Relaxed structures from a DFT study of Si on B's site in BN (P63/mmc)

They can include metastable forms and reference structures, such as a clean host or a free molecule. Learned potentials proposed many of the starting structures, and made any amorphous part.

A periodic cell (B47N48Si, charge +1), relaxed in HSE06:
96
Lattice="3.7508 -6.4965 6.5286 -7.5016 0 6.5286 -5.001 -8.662 0" pbc="T T T"
Si -5.001 -7.218 0.801
N -3.632 -8.01 1.316
B -3.714 -9.431 1.519
B -2.441 -7.227 1.515
N -2.497 -5.776 1.54
B -3.73 -5.008 1.528
N 0.003 -1.446 1.544
B -1.279 -0.763 1.53
B -1.244 -5.054 1.628
B 0.003 -2.892 1.632
N -3.746 -3.591 1.684
N -1.247 -3.611 1.656
B -2.496 -2.89 1.693
N -2.515 -1.457 1.687
N -5.001 -7.219 4.848
B -3.758 -12.267 4.917
N -4.999 -11.55 4.882
N -2.498 -11.55 4.926
B -7.497 -10.108 4.878
B -5 -10.104 4.866
B -2.502 -10.097 4.874
N -8.75 -9.385 4.887
N -6.249 -9.385 4.862
N -3.749 -9.383 4.854
N -1.25 -9.384 4.877
B -8.742 -7.945 4.88
B -6.248 -7.941 4.855
B -3.752 -7.938 4.855
B -1.254 -7.938 4.873
N -7.501 -7.22 4.856
N -2.5 -7.219 4.863
N 0 -7.218 4.885
B -7.499 -5.777 4.864
B -5.001 -5.776 4.86
B -2.503 -5.776 4.87
B -0.009 -5.778 4.887
N -6.252 -5.053 4.862
N -3.751 -5.054 4.87
N -1.25 -5.054 4.878
N 1.252 -5.054 4.933
B -6.249 -3.611 4.877
B -3.748 -3.612 4.878
B -1.252 -3.611 4.881
N -5 -2.887 4.882
N -2.499 -2.888 4.884
B -4.992 -1.45 4.893
N -2.618 -14.503 7.848
N -1.252 -12.137 7.849
B -3.808 -13.719 8.048
B -2.526 -11.498 8.045
N -3.757 -12.268 8.061
N -6.253 -12.272 8.198
B -7.499 -11.552 8.211
B -5.007 -11.545 8.155
N -9.981 -10.132 8.19
N -7.494 -10.111 8.206
N -5.001 -10.104 8.187
N -2.515 -10.079 8.192
B -8.736 -9.393 8.191
B -6.247 -9.384 8.201
B -3.763 -9.367 8.207
B -1.255 -9.373 8.215
N -8.719 -7.946 8.181
N -6.241 -7.942 8.21
N -3.755 -7.93 8.227
N -1.257 -7.936 8.238
B -7.48 -7.217 8.198
B -5.001 -7.213 8.218
B -2.506 -7.216 8.234
B -0.012 -7.22 8.219
N -7.498 -5.775 8.186
N -5.004 -5.773 8.224
N -2.512 -5.775 8.241
N -0.03 -5.776 8.201
B -6.252 -5.053 8.203
B -3.756 -5.056 8.222
B -1.271 -5.051 8.219
N -6.25 -3.612 8.195
N -3.745 -3.618 8.231
B -4.992 -2.906 8.211
B -6.245 -12.267 11.443
N -5.002 -11.55 11.405
B -7.503 -10.098 11.41
B -5.002 -10.105 11.406
N -6.253 -9.383 11.403
N -3.751 -9.383 11.415
B -6.259 -7.943 11.415
N -6.253 -13.716 11.458
N -7.504 -11.551 11.457
B -3.751 -7.948 11.452
N -5.001 -7.215 11.463
N -2.501 -7.217 11.467
B -7.461 -14.46 11.574
B -8.753 -12.226 11.57
B -5.041 -5.797 11.574
N -8.751 -13.714 11.911

A periodic cell (B47N48Si, net moment 1 μB), relaxed in HSE06:
96
Lattice="3.7508 -6.4965 6.5286 -7.5016 0 6.5286 -5.001 -8.662 0" pbc="T T T"
B -3.736 -5.007 1.499
N -3.748 -3.581 1.503
B -2.5 -2.886 1.542
N -2.521 -1.459 1.541
B -3.717 -9.426 1.603
N -6.364 -7.999 1.62
N -3.64 -8.006 1.629
B -2.446 -7.231 1.58
N -2.499 -5.775 1.573
B -1.249 -5.053 1.602
N -1.25 -3.61 1.589
B 0.001 -2.89 1.618
N 0 -1.448 1.622
B -1.28 -0.755 1.585
Si -5.004 -7.177 2.183
B -3.75 -12.271 4.882
N -5.002 -11.55 4.902
N -2.5 -11.547 4.874
B -7.501 -10.105 4.92
B -2.502 -10.104 4.907
N -8.751 -9.384 4.899
N -1.251 -9.383 4.884
B -8.75 -7.941 4.917
B -1.252 -7.94 4.906
N -0.001 -7.219 4.874
B -0.001 -5.775 4.881
N -1.251 -5.052 4.898
N 1.25 -5.052 4.872
B -6.25 -3.611 4.911
B -3.752 -3.611 4.915
B -1.252 -3.609 4.898
N -5 -2.889 4.895
N -2.502 -2.887 4.896
B -5.001 -1.444 4.883
B -5.002 -10.107 4.956
N -6.25 -9.383 4.98
N -3.753 -9.382 4.972
N -7.499 -7.218 4.978
N -2.502 -7.218 4.972
B -7.501 -5.774 4.952
B -5.001 -5.779 5.045
B -2.501 -5.774 4.95
N -6.249 -5.055 4.971
N -3.752 -5.055 4.969
B -6.252 -7.941 5.061
B -3.752 -7.94 5.056
N -5.001 -7.222 5.19
N -1.256 -12.145 8.002
B -2.525 -11.496 8.042
B -3.807 -13.721 8.098
N -3.759 -12.266 8.111
B -5.007 -11.546 8.142
N -9.977 -10.137 8.113
N -2.52 -10.068 8.065
B -8.737 -9.395 8.129
B -3.765 -9.363 8.141
B -1.258 -9.368 8.065
N -8.712 -7.95 8.11
N -1.262 -7.933 8.111
B -0.015 -7.219 8.085
N -0.042 -5.777 8.081
B -1.276 -5.051 8.13
B -4.992 -2.908 8.149
N -6.256 -12.272 8.15
B -7.501 -11.553 8.162
N -7.494 -10.112 8.161
N -5.004 -10.103 8.161
B -6.249 -9.385 8.175
N -6.242 -7.942 8.191
N -3.758 -7.929 8.186
B -7.48 -7.219 8.156
B -5.003 -7.211 8.194
B -2.509 -7.214 8.157
N -7.501 -5.776 8.167
N -5.009 -5.771 8.203
N -2.516 -5.776 8.166
B -6.256 -5.052 8.183
B -3.759 -5.057 8.185
N -6.251 -3.613 8.165
N -3.746 -3.62 8.166
B -7.501 -14.436 11.399
N -8.751 -13.715 11.387
N -6.248 -13.715 11.409
B -8.751 -12.272 11.397
B -6.251 -12.272 11.405
N -7.501 -11.548 11.389
N -5 -11.55 11.42
B -7.502 -10.105 11.393
B -5 -10.106 11.403
N -6.25 -9.384 11.387
N -3.749 -9.385 11.406
B -6.251 -7.94 11.391
B -3.75 -7.94 11.396
N -5 -7.218 11.393
N -2.499 -7.218 11.4
B -5 -5.774 11.395

A periodic cell (B47N48Si, charge -1), relaxed in HSE06:
96
Lattice="3.7508 -6.4965 6.5286 -7.5016 0 6.5286 -5.001 -8.662 0" pbc="T T T"
B -3.743 -5.014 1.386
N -2.505 -5.779 1.555
B -1.254 -5.058 1.587
N -1.246 -3.61 1.602
B -2.49 -2.877 1.555
N -2.502 -1.443 1.644
B -2.475 -7.233 1.712
B 0 -2.882 1.692
B -3.734 -9.384 1.843
N 0.001 -1.44 1.823
B -1.263 -0.717 1.833
N -6.337 -7.961 2.002
N -3.671 -7.962 1.988
Si -5.001 -6.927 2.461
B -5.001 -5.919 4.385
N -6.258 -5.07 4.654
N -3.744 -5.069 4.659
B -6.247 -3.642 4.736
N -5.001 -2.893 4.747
B -7.487 -5.766 4.836
B -2.516 -5.765 4.839
B -3.757 -3.644 4.758
B -5 -1.455 4.844
B -3.75 -12.264 4.923
N -2.499 -11.543 4.899
N -8.755 -9.384 4.923
N -1.251 -9.373 4.906
B -8.746 -7.936 4.932
B -1.259 -7.926 4.914
N -2.507 -7.216 4.944
N 0 -7.208 4.888
B -0.001 -5.764 4.904
N -1.249 -5.049 4.897
N 1.254 -5.045 4.903
B -1.256 -3.608 4.916
N -2.508 -2.897 4.892
N -5.002 -11.55 4.963
B -7.51 -10.118 4.971
B -5.005 -10.109 5.048
B -2.5 -10.101 4.955
N -7.499 -7.217 4.965
N -6.262 -9.403 5.092
N -3.748 -9.396 5.065
B -6.247 -7.951 5.105
B -3.762 -7.947 5.088
N -5.004 -7.257 5.161
N -1.251 -12.174 7.796
B -2.509 -11.513 7.935
N -2.514 -10.079 7.98
N 0.014 -10.075 7.95
B -1.251 -9.376 7.996
N -6.255 -12.284 8.147
N -3.749 -12.275 8.107
B -5.001 -11.56 8.13
N -5.005 -10.116 8.134
B -3.761 -9.379 8.089
N -3.758 -7.943 8.14
N -1.254 -7.94 8.082
B -7.493 -7.23 8.147
B -5.006 -7.223 8.139
B -2.508 -7.226 8.112
B -0.005 -7.223 8.136
N -7.505 -5.785 8.149
N -2.513 -5.785 8.125
N -0.023 -5.782 8.142
B -3.762 -5.067 8.142
B -1.266 -5.064 8.125
B -7.505 -11.567 8.157
N -9.998 -10.123 8.224
N -7.503 -10.125 8.175
B -8.749 -9.399 8.193
B -6.255 -9.399 8.158
N -8.733 -7.955 8.163
N -6.249 -7.955 8.164
N -5.01 -5.783 8.166
B -6.258 -5.061 8.159
N -6.256 -3.616 8.184
N -3.755 -3.624 8.15
B -5.003 -2.901 8.183
B -3.779 -13.726 8.251
B -7.498 -14.431 11.402
N -8.747 -13.706 11.389
N -6.249 -13.707 11.416
B -8.748 -12.263 11.417
B -6.247 -12.261 11.407
N -7.499 -11.536 11.392
N -5.001 -11.54 11.397
B -7.5 -10.092 11.401
B -4.996 -10.097 11.374
N -6.249 -9.37 11.386
N -3.745 -9.383 11.355
B -6.25 -7.927 11.402
B -3.746 -7.94 11.384
N -4.996 -7.209 11.408
N -2.497 -7.214 11.391
B -4.995 -5.765 11.41

A periodic cell (B47N48Si, charge +1), relaxed in DD-RSH-CAM:
96
Lattice="3.7508 -6.4965 6.5286 -7.5016 0 6.5286 -5.001 -8.662 0" pbc="T T T"
Si -5.001 -7.218 0.816
N -3.632 -8.01 1.319
B -3.712 -9.432 1.516
B -2.439 -7.227 1.513
N -2.497 -5.776 1.538
B -3.729 -5.006 1.523
N 0.003 -1.446 1.541
B -1.28 -0.764 1.525
B -1.243 -5.054 1.622
N -1.247 -3.611 1.648
B 0.004 -2.893 1.626
N -3.746 -3.589 1.668
B -2.496 -2.89 1.678
N -2.516 -1.458 1.671
B -3.758 -12.267 4.924
N -4.999 -11.55 4.883
N -2.498 -11.55 4.937
B -7.497 -10.108 4.875
B -5 -10.104 4.869
B -2.502 -10.096 4.881
N -8.75 -9.385 4.886
N -6.249 -9.385 4.864
N -3.749 -9.383 4.859
N -1.25 -9.383 4.881
B -8.742 -7.945 4.885
B -6.248 -7.941 4.86
B -3.752 -7.938 4.859
B -1.254 -7.938 4.874
N -7.5 -7.22 4.861
N -5 -7.218 4.854
N -2.5 -7.219 4.864
N -0.001 -7.218 4.888
B -7.499 -5.777 4.869
B -5.001 -5.776 4.863
B -2.503 -5.776 4.869
B -0.01 -5.778 4.892
N -6.252 -5.053 4.864
N -3.751 -5.054 4.868
N -1.251 -5.055 4.877
N 1.251 -5.054 4.943
B -6.249 -3.611 4.877
B -3.748 -3.612 4.874
B -1.251 -3.611 4.879
N -4.999 -2.887 4.88
N -2.498 -2.888 4.879
B -4.992 -1.45 4.895
B -1.251 -12.224 5.055
B 2.458 -5.798 5.059
N -2.618 -14.502 7.851
N -1.252 -12.137 7.852
B -3.809 -13.719 8.046
B -2.526 -11.496 8.043
N -3.757 -12.268 8.062
N -6.254 -12.272 8.196
B -7.499 -11.552 8.208
B -5.008 -11.545 8.154
N -9.98 -10.133 8.181
N -7.494 -10.111 8.203
N -5.001 -10.104 8.186
N -2.516 -10.078 8.183
B -8.735 -9.393 8.184
B -6.247 -9.384 8.2
B -3.763 -9.366 8.203
B -1.255 -9.372 8.203
N -8.717 -7.947 8.173
N -6.241 -7.942 8.209
N -3.756 -7.93 8.224
N -1.258 -7.936 8.228
B -7.479 -7.218 8.194
B -5.001 -7.213 8.216
B -2.506 -7.215 8.229
B -0.013 -7.22 8.207
N -7.498 -5.775 8.183
N -5.004 -5.773 8.222
N -2.513 -5.775 8.235
N -0.031 -5.776 8.191
B -6.251 -5.053 8.2
B -3.756 -5.056 8.216
B -1.271 -5.051 8.212
N -6.249 -3.612 8.19
N -3.744 -3.618 8.226
B -4.991 -2.907 8.204
N -5.002 -11.55 11.41
B -7.503 -10.097 11.417
B -5.003 -10.105 11.41
N -6.253 -9.383 11.408
N -3.751 -9.383 11.418
B -6.26 -7.943 11.421
N -6.252 -13.716 11.468
B -6.245 -12.267 11.451
N -7.504 -11.55 11.468
B -3.751 -7.948 11.459
N -5.001 -7.216 11.474
N -2.5 -7.217 11.476
B -7.46 -14.461 11.586
N -8.751 -13.715 11.924

A periodic cell (B47N48Si, net moment 1 μB), relaxed in DD-RSH-CAM:
96
Lattice="3.7508 -6.4965 6.5286 -7.5016 0 6.5286 -5.001 -8.662 0" pbc="T T T"
B -3.74 -5.007 1.524
N -3.747 -3.583 1.534
B -3.715 -9.424 1.576
N -6.359 -7.998 1.573
N -3.644 -8.003 1.574
B -2.447 -7.231 1.566
N -2.499 -5.774 1.578
B -1.248 -5.054 1.605
N -1.25 -3.61 1.594
B -2.502 -2.886 1.56
B 0.001 -2.889 1.612
N -2.522 -1.46 1.552
N 0 -1.447 1.6
B -1.283 -0.754 1.564
Si -5 -7.204 2.132
B -3.752 -12.271 4.89
N -5.002 -11.547 4.907
N -2.502 -11.548 4.887
B -7.502 -10.106 4.922
B -5.002 -10.104 4.948
B -2.501 -10.105 4.91
N -8.751 -9.383 4.908
N -1.251 -9.382 4.896
B -8.751 -7.939 4.915
B -1.252 -7.939 4.909
N -0.001 -7.217 4.884
B -7.501 -5.776 4.945
B -2.502 -5.775 4.946
B -0.001 -5.773 4.888
N -1.252 -5.053 4.905
N 1.25 -5.052 4.879
B -6.251 -3.611 4.912
B -3.751 -3.61 4.92
B -1.25 -3.609 4.905
N -5.001 -2.888 4.905
N -2.5 -2.888 4.908
B -5 -1.444 4.893
N -6.252 -9.382 4.968
N -3.751 -9.382 4.962
B -6.249 -7.94 5.042
B -3.753 -7.94 5.038
N -7.498 -7.22 4.966
N -2.503 -7.219 4.962
B -5.001 -5.777 5.036
N -6.249 -5.055 4.961
N -3.752 -5.054 4.963
N -5 -7.219 5.158
N -1.256 -12.15 8.029
B -3.806 -13.723 8.089
N -3.757 -12.267 8.114
B -5.006 -11.547 8.144
B -2.521 -11.497 8.063
N -9.978 -10.136 8.115
N -2.521 -10.07 8.086
B -8.735 -9.395 8.131
B -3.765 -9.363 8.141
B -1.258 -9.369 8.089
N -8.714 -7.948 8.113
N -1.264 -7.934 8.118
B -0.018 -7.22 8.098
N -0.042 -5.777 8.093
B -1.276 -5.051 8.134
B -4.991 -2.906 8.147
N -6.256 -12.271 8.151
B -7.501 -11.553 8.16
N -7.493 -10.112 8.159
N -5.004 -10.103 8.156
B -6.248 -9.383 8.168
N -6.242 -7.94 8.178
N -3.759 -7.929 8.171
B -7.481 -7.219 8.152
B -5.002 -7.211 8.181
B -2.511 -7.212 8.152
N -7.499 -5.775 8.159
N -5.008 -5.772 8.187
N -2.517 -5.774 8.16
B -6.255 -5.051 8.172
B -3.76 -5.056 8.175
N -6.251 -3.611 8.158
N -3.747 -3.619 8.165
B -7.503 -14.437 11.411
N -8.751 -13.714 11.396
N -6.25 -13.715 11.418
B -8.752 -12.271 11.408
B -6.25 -12.271 11.415
N -7.5 -11.549 11.405
N -4.999 -11.55 11.428
B -7.502 -10.106 11.407
B -5.001 -10.106 11.413
N -6.251 -9.384 11.402
N -3.749 -9.385 11.414
B -6.252 -7.94 11.402
B -3.751 -7.94 11.406
N -5.001 -7.218 11.4
N -2.499 -7.219 11.408
B -4.999 -5.774 11.405

A periodic cell (B47N48Si, charge -1), relaxed in DD-RSH-CAM:
96
Lattice="3.7508 -6.4965 6.5286 -7.5016 0 6.5286 -5.001 -8.662 0" pbc="T T T"
B -3.745 -5.012 1.399
N -2.506 -5.778 1.565
B -1.254 -5.058 1.596
N -1.248 -3.61 1.61
B -2.493 -2.877 1.569
N -2.503 -1.443 1.646
B -2.473 -7.233 1.709
B 0 -2.884 1.688
B -3.734 -9.387 1.826
N 0 -1.441 1.805
B -1.264 -0.717 1.815
N -6.333 -7.96 1.971
N -3.671 -7.964 1.962
Si -4.998 -6.94 2.438
B -5.001 -5.919 4.396
N -6.259 -5.069 4.664
N -3.744 -5.069 4.67
B -6.247 -3.641 4.746
B -7.488 -5.766 4.835
B -2.516 -5.766 4.841
B -3.757 -3.643 4.766
N -5.002 -2.892 4.76
B -5.001 -1.453 4.846
B -3.749 -12.264 4.923
N -2.499 -11.542 4.906
N -8.755 -9.385 4.916
N -1.25 -9.374 4.914
B -8.745 -7.936 4.923
B -1.259 -7.927 4.916
N -2.507 -7.217 4.942
N 0 -7.207 4.893
B -0.001 -5.764 4.905
N -1.249 -5.049 4.896
N 1.254 -5.045 4.905
B -1.255 -3.608 4.91
N -2.507 -2.896 4.888
N -5.001 -11.55 4.955
B -7.509 -10.117 4.957
B -5.004 -10.109 5.03
B -2.501 -10.101 4.954
N -7.499 -7.218 4.951
N -6.261 -9.402 5.067
N -3.748 -9.395 5.052
B -6.245 -7.952 5.091
B -3.764 -7.947 5.081
N -5.005 -7.258 5.159
N -1.251 -12.171 7.799
B -2.506 -11.51 7.94
N -2.515 -10.078 7.992
N 0.012 -10.075 7.976
B -1.252 -9.374 8.015
N -6.254 -12.284 8.146
N -3.746 -12.275 8.106
B -4.999 -11.561 8.128
N -5.004 -10.117 8.127
B -3.761 -9.378 8.09
N -3.758 -7.942 8.135
N -1.257 -7.938 8.093
B -7.493 -7.23 8.147
B -5.007 -7.224 8.134
B -2.509 -7.224 8.117
B -0.006 -7.223 8.143
N -2.515 -5.784 8.13
N -0.024 -5.782 8.146
B -3.765 -5.066 8.144
B -1.267 -5.065 8.129
B -3.779 -13.728 8.24
B -7.503 -11.566 8.156
N -9.996 -10.124 8.222
N -7.5 -10.124 8.17
B -8.747 -9.401 8.191
B -6.252 -9.399 8.151
N -8.731 -7.956 8.165
N -6.25 -7.955 8.158
N -7.506 -5.785 8.151
N -5.012 -5.784 8.166
B -6.258 -5.061 8.159
N -6.256 -3.617 8.186
N -3.754 -3.624 8.155
B -5.002 -2.902 8.184
B -7.498 -14.43 11.406
N -8.747 -13.706 11.397
N -6.249 -13.707 11.417
B -8.749 -12.263 11.427
B -6.247 -12.261 11.41
N -7.499 -11.537 11.403
N -5.002 -11.54 11.397
B -7.5 -10.092 11.411
B -4.997 -10.098 11.378
N -6.25 -9.37 11.394
N -3.747 -9.383 11.359
B -6.251 -7.927 11.408
B -3.746 -7.939 11.387
N -4.997 -7.209 11.41
N -2.498 -7.213 11.392
B -4.995 -5.764 11.415

A periodic cell (B47N48Si, charge +1), relaxed in HSE06:
96
Lattice="3.7508 -6.4965 6.5286 -7.5016 0 6.5286 -5.001 -8.662 0" pbc="T T T"
B -1.244 -5.053 1.637
N -3.746 -3.591 1.586
N -1.247 -3.611 1.614
B -2.496 -2.89 1.58
B 0.004 -2.893 1.641
N -2.515 -1.458 1.589
B -3.714 -9.431 1.748
B -2.442 -7.227 1.744
N -2.498 -5.776 1.721
B -3.731 -5.008 1.734
N 0.002 -1.447 1.726
B -1.279 -0.762 1.738
N -6.366 -8.005 1.941
N -3.633 -8.008 1.94
N -5.003 -5.644 1.937
Si -4.999 -7.219 2.456
N -5.001 -7.219 4.404
B -6.291 -7.962 4.746
B -3.711 -7.963 4.744
B -5.001 -5.73 4.744
B -3.749 -12.273 4.926
N -5.002 -11.547 4.912
N -2.5 -11.549 4.936
B -7.51 -10.109 4.907
B -5.001 -10.113 4.874
B -2.491 -10.112 4.911
N -8.753 -9.384 4.911
N -6.251 -9.381 4.859
N -3.75 -9.382 4.86
N -1.248 -9.385 4.906
B -8.761 -7.944 4.913
B -1.241 -7.946 4.898
N -7.499 -7.22 4.86
N -2.502 -7.219 4.852
N 0.001 -7.219 4.91
B -7.508 -5.771 4.873
B -2.494 -5.771 4.866
B 0.002 -5.776 4.914
N -6.249 -5.054 4.856
N -3.753 -5.054 4.854
N -1.252 -5.053 4.903
N 1.25 -5.052 4.93
B -6.253 -3.6 4.905
B -3.753 -3.6 4.903
B -1.251 -3.609 4.911
N -5.001 -2.886 4.906
N -2.501 -2.886 4.915
B -5.006 -1.441 4.918
N -6.253 -12.272 8.143
B -7.499 -11.553 8.132
N -9.98 -10.131 8.145
N -7.493 -10.111 8.125
N -5.002 -10.104 8.129
N -2.515 -10.079 8.128
B -8.736 -9.394 8.138
B -6.248 -9.385 8.118
B -3.763 -9.368 8.112
B -1.254 -9.372 8.113
N -8.719 -7.947 8.139
N -6.241 -7.941 8.1
N -3.756 -7.931 8.094
N -1.258 -7.936 8.099
B -7.481 -7.218 8.12
B -5.001 -7.213 8.112
B -2.506 -7.215 8.104
B -0.012 -7.22 8.117
N -7.499 -5.776 8.134
N -5.005 -5.774 8.111
N -2.511 -5.776 8.113
N -0.031 -5.777 8.137
B -6.252 -5.052 8.129
B -3.755 -5.056 8.12
B -1.27 -5.051 8.125
N -6.25 -3.612 8.143
N -3.745 -3.618 8.123
B -4.991 -2.906 8.131
B -5.007 -11.546 8.171
B -3.808 -13.719 8.276
N -3.756 -12.269 8.26
B -2.525 -11.498 8.272
N -4.998 -11.551 11.439
B -7.497 -10.109 11.444
B -5 -10.105 11.441
N -6.249 -9.385 11.439
N -3.75 -9.384 11.446
B -6.249 -7.941 11.443
B -7.504 -14.437 11.463
N -8.752 -13.715 11.471
N -6.251 -13.716 11.463
B -8.75 -12.274 11.464
B -6.252 -12.273 11.453
N -7.5 -11.551 11.458
B -3.752 -7.938 11.452
N -5.001 -7.218 11.453
N -2.501 -7.218 11.457
B -5 -5.775 11.46

A periodic cell (B47N48Si, charge +1), relaxed in DD-RSH-CAM:
96
Lattice="3.7508 -6.4965 6.5286 -7.5016 0 6.5286 -5.001 -8.662 0" pbc="T T T"
B -1.244 -5.053 1.645
N -3.746 -3.59 1.604
N -1.247 -3.612 1.625
B -2.497 -2.89 1.597
B 0.004 -2.893 1.649
N -2.515 -1.458 1.607
B -2.44 -7.227 1.747
N -2.497 -5.776 1.724
B -3.731 -5.007 1.739
N 0.002 -1.447 1.729
B -1.28 -0.763 1.742
B -3.713 -9.432 1.75
N -6.365 -8.004 1.934
N -3.634 -8.008 1.934
N -5.004 -5.645 1.931
Si -4.999 -7.219 2.439
N -5.001 -7.219 4.389
B -6.292 -7.963 4.732
B -3.71 -7.964 4.731
B -5.002 -5.728 4.73
N -6.252 -9.381 4.846
N -3.75 -9.382 4.848
N -7.5 -7.22 4.848
N -2.501 -7.22 4.842
N -6.249 -5.053 4.844
N -3.753 -5.053 4.842
B -3.749 -12.273 4.921
N -5.002 -11.547 4.906
N -2.499 -11.55 4.929
B -7.511 -10.109 4.898
B -5.001 -10.113 4.863
B -2.491 -10.112 4.904
N -8.753 -9.384 4.905
N -1.248 -9.385 4.904
B -8.761 -7.944 4.904
B -1.24 -7.946 4.895
N 0.001 -7.219 4.911
B -7.508 -5.771 4.863
B -2.494 -5.771 4.857
B 0.002 -5.776 4.913
N -1.252 -5.053 4.899
N 1.25 -5.052 4.927
B -6.253 -3.599 4.898
B -3.753 -3.6 4.895
B -1.251 -3.609 4.906
N -5.001 -2.886 4.901
N -2.502 -2.886 4.908
B -5.006 -1.441 4.914
N -6.253 -12.272 8.145
B -7.499 -11.553 8.133
N -7.493 -10.111 8.129
N -5.002 -10.104 8.134
N -2.515 -10.078 8.14
B -8.735 -9.394 8.146
B -6.248 -9.385 8.124
B -3.763 -9.367 8.121
B -1.255 -9.372 8.128
N -8.718 -7.947 8.149
N -6.241 -7.941 8.108
N -3.757 -7.931 8.102
N -1.258 -7.936 8.112
B -7.48 -7.218 8.129
B -5 -7.213 8.119
B -2.506 -7.214 8.112
B -0.013 -7.22 8.131
N -7.499 -5.776 8.141
N -5.005 -5.774 8.115
N -2.512 -5.776 8.116
N -0.032 -5.777 8.148
B -6.252 -5.053 8.134
B -3.755 -5.056 8.121
B -1.271 -5.051 8.13
N -6.249 -3.612 8.148
N -3.745 -3.618 8.124
B -4.99 -2.907 8.136
B -5.008 -11.546 8.174
N -9.98 -10.132 8.155
B -3.809 -13.719 8.277
N -3.756 -12.269 8.259
B -2.526 -11.497 8.273
B -6.252 -12.273 11.449
N -4.998 -11.551 11.435
B -7.496 -10.109 11.445
B -5 -10.105 11.442
N -6.249 -9.385 11.444
N -3.75 -9.384 11.445
B -6.249 -7.942 11.447
B -7.504 -14.437 11.458
N -8.752 -13.715 11.464
N -6.251 -13.716 11.456
B -8.749 -12.274 11.459
N -7.499 -11.551 11.457
B -3.752 -7.938 11.452
N -5.001 -7.218 11.454
N -2.501 -7.218 11.455
B -5.001 -5.775 11.457

A periodic cell (B47N48Si, atomic moments summing to 0.5 μB), relaxed in r2SCAN+rVV10:
96
Lattice="3.7508 -6.4965 6.5286 -7.5016 0 6.5286 -5.001 -8.662 0" pbc="T T T"
Si -5.001 -7.179 1.083
B -0.001 -2.892 1.643
N 0.002 -1.449 1.645
B -3.718 -9.42 1.668
N -6.353 -7.996 1.651
N -3.65 -7.998 1.653
B -2.45 -7.23 1.704
N -2.498 -5.774 1.71
B -1.248 -5.052 1.672
N -1.254 -3.609 1.68
B -2.503 -2.885 1.731
N -2.519 -1.456 1.73
B -1.276 -0.753 1.683
N -5.006 -5.661 1.808
B -3.738 -5.011 1.783
N -3.749 -3.583 1.78
B -3.75 -12.273 4.828
N -2.498 -11.552 4.81
N 1.253 -5.054 4.796
N -4.998 -11.55 4.895
B -7.501 -10.107 4.927
B -5.001 -10.106 4.918
B -2.5 -10.108 4.88
N -8.751 -9.383 4.903
N -6.251 -9.383 4.929
N -3.75 -9.386 4.915
N -1.251 -9.384 4.902
B -8.753 -7.94 4.88
B -6.25 -7.939 4.927
B -3.752 -7.941 4.926
B -1.25 -7.94 4.908
N -7.503 -7.217 4.917
N -5 -7.218 4.938
N -2.5 -7.219 4.927
N 0.001 -7.218 4.893
B -7.503 -5.774 4.915
B -5.001 -5.776 4.931
B -2.499 -5.775 4.93
B 0.001 -5.774 4.875
N -6.252 -5.052 4.93
N -3.749 -5.053 4.936
N -1.248 -5.052 4.915
B -6.253 -3.609 4.913
B -3.751 -3.609 4.937
B -1.248 -3.608 4.908
N -5.002 -2.886 4.92
N -2.499 -2.888 4.934
B -5.001 -1.443 4.885
N -6.255 -12.272 8.15
B -7.501 -11.554 8.133
B -5.002 -7.212 8.13
N -5.008 -5.772 8.106
N -2.513 -5.773 8.122
B -6.255 -5.052 8.141
B -3.758 -5.055 8.112
N -6.251 -3.611 8.143
N -3.748 -3.617 8.115
B -3.801 -13.722 8.225
N -3.757 -12.267 8.218
B -5.006 -11.546 8.18
N -9.98 -10.134 8.208
N -7.493 -10.112 8.158
N -5.003 -10.103 8.175
B -8.737 -9.395 8.198
B -6.248 -9.383 8.16
B -3.764 -9.365 8.195
N -8.716 -7.949 8.233
N -6.242 -7.94 8.153
N -3.757 -7.93 8.15
N -1.264 -7.933 8.21
B -7.482 -7.22 8.178
B -2.509 -7.212 8.155
B -0.016 -7.22 8.233
N -7.501 -5.777 8.163
N -0.037 -5.777 8.231
B -1.272 -5.052 8.171
B -4.992 -2.905 8.159
B -2.521 -11.501 8.296
N -2.519 -10.071 8.279
B -1.257 -9.368 8.268
N -8.752 -13.716 11.096
B -7.504 -14.437 11.242
B -5 -5.775 11.235
N -6.254 -13.717 11.337
B -8.751 -12.274 11.252
N -7.502 -11.55 11.341
N -5.001 -7.217 11.328
N -2.499 -7.217 11.332
B -6.252 -12.273 11.364
N -5.004 -11.549 11.425
B -7.504 -10.106 11.408
B -5.001 -10.105 11.428
N -6.252 -9.385 11.43
N -3.751 -9.381 11.423
B -6.252 -7.94 11.399
B -3.751 -7.939 11.357
